Relaxed structures: Hf2SnPtS8

In Hf2SnPtS8, every S atom was replaced by Se or Te. Each began in the structure of Hf2SnPtS8, and the atoms and the lattice relaxed within its symmetry.

Hf2SnPtSe8 (P3m1), relaxed in rVV10:
{"group": "P3m1", "cell": {"a": 3.828, "c": 23.864}, "sites": [["Hf", "1a", 0, 0, 0.0089], ["Hf", "1a", 0, 0, 0.7506], ["Pt", "1a", 0, 0, 0.2508], ["Se", "1b", "1/3", "2/3", 0.0751], ["Se", "1b", "1/3", "2/3", 0.3058], ["Se", "1b", "1/3", "2/3", 0.5584], ["Se", "1b", "1/3", "2/3", 0.8165], ["Se", "1c", "2/3", "1/3", 0.1958], ["Se", "1c", "2/3", "1/3", 0.4206], ["Se", "1c", "2/3", "1/3", 0.6846], ["Se", "1c", "2/3", "1/3", 0.9431], ["Sn", "1a", 0, 0, 0.4897]]}

Hf2SnPtTe8 (P3m1), relaxed in rVV10:
{"group": "P3m1", "cell": {"a": 4.104, "c": 25.405}, "sites": [["Hf", "1a", 0, 0, 0.0116], ["Hf", "1a", 0, 0, 0.7505], ["Pt", "1a", 0, 0, 0.2527], ["Sn", "1a", 0, 0, 0.4857], ["Te", "1b", "1/3", "2/3", 0.0803], ["Te", "1b", "1/3", "2/3", 0.3078], ["Te", "1b", "1/3", "2/3", 0.5566], ["Te", "1b", "1/3", "2/3", 0.8188], ["Te", "1c", "2/3", "1/3", 0.1985], ["Te", "1c", "2/3", "1/3", 0.4115], ["Te", "1c", "2/3", "1/3", 0.6822], ["Te", "1c", "2/3", "1/3", 0.9437]]}

Hf2SnPtSe8 (P3m1), held on the lattice of Hf2SnPtS8, relaxed in r2SCAN+rVV10:
{"group": "P3m1", "cell": {"a": 3.613, "c": 22.952}, "sites": [["Hf", "1a", 0, 0, 0.0076], ["Hf", "1a", 0, 0, 0.7509], ["Pt", "1a", 0, 0, 0.2493], ["Se", "1b", "1/3", "2/3", 0.0774], ["Se", "1b", "1/3", "2/3", 0.3076], ["Se", "1b", "1/3", "2/3", 0.5628], ["Se", "1b", "1/3", "2/3", 0.8205], ["Se", "1c", "2/3", "1/3", 0.191], ["Se", "1c", "2/3", "1/3", 0.4212], ["Se", "1c", "2/3", "1/3", 0.6813], ["Se", "1c", "2/3", "1/3", 0.9382], ["Sn", "1a", 0, 0, 0.4922]]}

Hf2SnPtSe8 (P3m1), held on the lattice of Hf2SnPtS8, relaxed in rVV10:
{"group": "P3m1", "cell": {"a": 3.67, "c": 22.705}, "sites": [["Hf", "1a", 0, 0, 0.008], ["Hf", "1a", 0, 0, 0.7506], ["Pt", "1a", 0, 0, 0.25], ["Se", "1b", "1/3", "2/3", 0.0795], ["Se", "1b", "1/3", "2/3", 0.3103], ["Se", "1b", "1/3", "2/3", 0.5643], ["Se", "1b", "1/3", "2/3", 0.8215], ["Se", "1c", "2/3", "1/3", 0.19], ["Se", "1c", "2/3", "1/3", 0.4178], ["Se", "1c", "2/3", "1/3", 0.6794], ["Se", "1c", "2/3", "1/3", 0.9372], ["Sn", "1a", 0, 0, 0.4915]]}
